Relaxed structures: CaPdCuZn

In CaPdCuZn, every Cu atom was replaced by Li, Ag or Au. Each began in the structure of CaPdCuZn, and the atoms and the lattice relaxed within its symmetry.

CaPdCuZn (R3m), relaxed in SOGGA (VASP):
{"group": "R3m", "cell": {"a": 4.262, "c": 14.407}, "sites": [["Ca", "3a", 0, 0, 0.0003], ["Cu", "3a", 0, 0, 0.8041], ["Pd", "3a", 0, 0, 0.2003], ["Zn", "3a", 0, 0, 0.4976]]}

CaPdCuZn (R3m), relaxed in WC (GPAW):
{"group": "R3m", "cell": {"a": 4.28, "c": 14.464}, "sites": [["Ca", "3a", 0, 0, 0.9999], ["Cu", "3a", 0, 0, 0.1962], ["Pd", "3a", 0, 0, 0.7999], ["Zn", "3a", 0, 0, 0.5018]]}

CaPdCuZn (R3m), relaxed in r2SCAN+SOC (our DFT code):
{"group": "R3m", "cell": {"a": 4.293, "c": 14.639}, "sites": [["Ca", "3a", 0, 0, 0], ["Cu", "3a", 0, 0, 0.1948], ["Pd", "3a", 0, 0, 0.8016], ["Zn", "3a", 0, 0, 0.5014]]}

CaPdCuZn (R3m), relaxed in HSE06 (our DFT code):
{"group": "R3m", "cell": {"a": 4.35, "c": 14.691}, "sites": [["Ca", "3a", 0, 0, 0.0005], ["Cu", "3a", 0, 0, 0.197], ["Pd", "3a", 0, 0, 0.8012], ["Zn", "3a", 0, 0, 0.499]]}

CaPdCuZn (R3m), relaxed in vdW-DF (SIESTA):
{"group": "R3m", "cell": {"a": 4.425, "c": 14.599}, "sites": [["Ca", "3a", 0, 0, 0.9994], ["Cu", "3a", 0, 0, 0.2007], ["Pd", "3a", 0, 0, 0.7965], ["Zn", "3a", 0, 0, 0.5011]]}

CaPdLiZn (R3m), relaxed in PBEsol (our DFT code):
{"group": "R3m", "cell": {"a": 4.358, "c": 14.451}, "sites": [["Ca", "3a", 0, 0, 0.9932], ["Li", "3a", 0, 0, 0.7926], ["Pd", "3a", 0, 0, 0.2009], ["Zn", "3a", 0, 0, 0.5156]]}

CaPdLiZn (R3m), relaxed in SOGGA (VASP):
{"group": "R3m", "cell": {"a": 4.35, "c": 14.389}, "sites": [["Ca", "3a", 0, 0, 0.9937], ["Li", "3a", 0, 0, 0.7917], ["Pd", "3a", 0, 0, 0.202], ["Zn", "3a", 0, 0, 0.5149]]}

CaPdLiZn (R3m), relaxed in WC (GPAW):
{"group": "R3m", "cell": {"a": 4.371, "c": 14.484}, "sites": [["Ca", "3a", 0, 0, 0.0071], ["Li", "3a", 0, 0, 0.2081], ["Pd", "3a", 0, 0, 0.7992], ["Zn", "3a", 0, 0, 0.4834]]}

CaPdLiZn (R3m), relaxed in r2SCAN+SOC (our DFT code):
{"group": "R3m", "cell": {"a": 4.377, "c": 14.745}, "sites": [["Ca", "3a", 0, 0, 0.9928], ["Li", "3a", 0, 0, 0.7942], ["Pd", "3a", 0, 0, 0.1988], ["Zn", "3a", 0, 0, 0.5165]]}

CaPdLiZn (R3m), relaxed in HSE06 (our DFT code):
{"group": "R3m", "cell": {"a": 4.422, "c": 14.847}, "sites": [["Ca", "3a", 0, 0, 0.0065], ["Li", "3a", 0, 0, 0.2054], ["Pd", "3a", 0, 0, 0.8006], ["Zn", "3a", 0, 0, 0.4853]]}

CaPdLiZn (R3m), relaxed in vdW-DF (SIESTA):
{"group": "R3m", "cell": {"a": 4.496, "c": 14.572}, "sites": [["Ca", "3a", 0, 0, 0.9954], ["Li", "3a", 0, 0, 0.7939], ["Pd", "3a", 0, 0, 0.2029], ["Zn", "3a", 0, 0, 0.51]]}

CaPdAgZn (R3m), relaxed in r2SCAN (our DFT code):
{"group": "R3m", "cell": {"a": 4.441, "c": 14.524}, "sites": [["Ag", "3a", 0, 0, 0.7901], ["Ca", "3a", 0, 0, 0.9967], ["Pd", "3a", 0, 0, 0.2012], ["Zn", "3a", 0, 0, 0.5143]]}

CaPdAgZn (R3m), relaxed in SOGGA (VASP):
{"group": "R3m", "cell": {"a": 4.403, "c": 14.254}, "sites": [["Ag", "3a", 0, 0, 0.7901], ["Ca", "3a", 0, 0, 0.9974], ["Pd", "3a", 0, 0, 0.2029], ["Zn", "3a", 0, 0, 0.5117]]}

CaPdAgZn (R3m), relaxed in WC (GPAW):
{"group": "R3m", "cell": {"a": 4.418, "c": 14.361}, "sites": [["Ag", "3a", 0, 0, 0.7898], ["Ca", "3a", 0, 0, 0.9972], ["Pd", "3a", 0, 0, 0.2025], ["Zn", "3a", 0, 0, 0.5127]]}

CaPdAgZn (R3m), relaxed in r2SCAN+SOC (our DFT code):
{"group": "R3m", "cell": {"a": 4.441, "c": 14.525}, "sites": [["Ag", "3a", 0, 0, 0.2098], ["Ca", "3a", 0, 0, 0.0033], ["Pd", "3a", 0, 0, 0.7989], ["Zn", "3a", 0, 0, 0.4859]]}

CaPdAgZn (R3m), relaxed in HSE06 (our DFT code):
{"group": "R3m", "cell": {"a": 4.487, "c": 14.633}, "sites": [["Ag", "3a", 0, 0, 0.7897], ["Ca", "3a", 0, 0, 0.997], ["Pd", "3a", 0, 0, 0.2018], ["Zn", "3a", 0, 0, 0.5136]]}

CaPdAgZn (R3m), relaxed in vdW-DF (SIESTA):
{"group": "R3m", "cell": {"a": 4.578, "c": 14.596}, "sites": [["Ag", "3a", 0, 0, 0.7854], ["Ca", "3a", 0, 0, 0.9972], ["Pd", "3a", 0, 0, 0.2049], ["Zn", "3a", 0, 0, 0.5147]]}

CaPdAuZn (R3m), relaxed in PBEsol (our DFT code):
{"group": "R3m", "cell": {"a": 4.406, "c": 14.227}, "sites": [["Au", "3a", 0, 0, 0.2093], ["Ca", "3a", 0, 0, 0.0003], ["Pd", "3a", 0, 0, 0.7949], ["Zn", "3a", 0, 0, 0.4933]]}

CaPdAuZn (R3m), relaxed in SOGGA (VASP):
{"group": "R3m", "cell": {"a": 4.396, "c": 14.176}, "sites": [["Au", "3a", 0, 0, 0.7912], ["Ca", "3a", 0, 0, 0.9999], ["Pd", "3a", 0, 0, 0.2052], ["Zn", "3a", 0, 0, 0.5058]]}

CaPdAuZn (R3m), relaxed in WC (GPAW):
{"group": "R3m", "cell": {"a": 4.417, "c": 14.254}, "sites": [["Au", "3a", 0, 0, 0.2105], ["Ca", "3a", 0, 0, 0.0006], ["Pd", "3a", 0, 0, 0.7944], ["Zn", "3a", 0, 0, 0.4923]]}

CaPdAuZn (R3m), relaxed in r2SCAN+SOC (our DFT code):
{"group": "R3m", "cell": {"a": 4.425, "c": 14.453}, "sites": [["Au", "3a", 0, 0, 0.792], ["Ca", "3a", 0, 0, 0.0001], ["Pd", "3a", 0, 0, 0.2043], ["Zn", "3a", 0, 0, 0.5058]]}

CaPdAuZn (R3m), relaxed in HSE06 (our DFT code):
{"group": "R3m", "cell": {"a": 4.473, "c": 14.486}, "sites": [["Au", "3a", 0, 0, 0.7914], ["Ca", "3a", 0, 0, 0.9999], ["Pd", "3a", 0, 0, 0.2045], ["Zn", "3a", 0, 0, 0.5064]]}

CaPdAuZn (R3m), relaxed in vdW-DF (SIESTA):
{"group": "R3m", "cell": {"a": 4.563, "c": 14.592}, "sites": [["Au", "3a", 0, 0, 0.215], ["Ca", "3a", 0, 0, 0.0012], ["Pd", "3a", 0, 0, 0.792], ["Zn", "3a", 0, 0, 0.4895]]}

CaPdAuZn (R3m), held on the lattice of CaPdCuZn, relaxed in r2SCAN (our DFT code):
{"group": "R3m", "cell": {"a": 4.294, "c": 14.636}, "sites": [["Au", "3a", 0, 0, 0.7869], ["Ca", "3a", 0, 0, 0.9986], ["Pd", "3a", 0, 0, 0.2082], ["Zn", "3a", 0, 0, 0.5085]]}

CaPdAuZn (R3m), held on the lattice of CaPdCuZn, relaxed in PBEsol (our DFT code):
{"group": "R3m", "cell": {"a": 4.27, "c": 14.431}, "sites": [["Au", "3a", 0, 0, 0.2131], ["Ca", "3a", 0, 0, 0.0013], ["Pd", "3a", 0, 0, 0.7909], ["Zn", "3a", 0, 0, 0.4924]]}

CaPdAuZn (R3m), held on the lattice of CaPdCuZn, relaxed in SOGGA (VASP):
{"group": "R3m", "cell": {"a": 4.262, "c": 14.404}, "sites": [["Au", "3a", 0, 0, 0.7877], ["Ca", "3a", 0, 0, 0.9989], ["Pd", "3a", 0, 0, 0.2088], ["Zn", "3a", 0, 0, 0.5068]]}

CaPdAuZn (R3m), held on the lattice of CaPdCuZn, relaxed in WC (GPAW):
{"group": "R3m", "cell": {"a": 4.28, "c": 14.46}, "sites": [["Au", "3a", 0, 0, 0.2143], ["Ca", "3a", 0, 0, 0.0016], ["Pd", "3a", 0, 0, 0.7906], ["Zn", "3a", 0, 0, 0.4913]]}

CaPdAuZn (R3m), held on the lattice of CaPdCuZn, relaxed in r2SCAN+SOC (our DFT code):
{"group": "R3m", "cell": {"a": 4.293, "c": 14.639}, "sites": [["Au", "3a", 0, 0, 0.2118], ["Ca", "3a", 0, 0, 0.0008], ["Pd", "3a", 0, 0, 0.7919], ["Zn", "3a", 0, 0, 0.4932]]}

CaPdAuZn (R3m), held on the lattice of CaPdCuZn, relaxed in HSE06 (our DFT code):
{"group": "R3m", "cell": {"a": 4.351, "c": 14.687}, "sites": [["Au", "3a", 0, 0, 0.2117], ["Ca", "3a", 0, 0, 0.001], ["Pd", "3a", 0, 0, 0.7922], ["Zn", "3a", 0, 0, 0.4929]]}

CaPdAuZn (R3m), held on the lattice of CaPdCuZn, relaxed in vdW-DF (SIESTA):
{"group": "R3m", "cell": {"a": 4.426, "c": 14.597}, "sites": [["Au", "3a", 0, 0, 0.218], ["Ca", "3a", 0, 0, 0.0022], ["Pd", "3a", 0, 0, 0.7881], ["Zn", "3a", 0, 0, 0.4894]]}
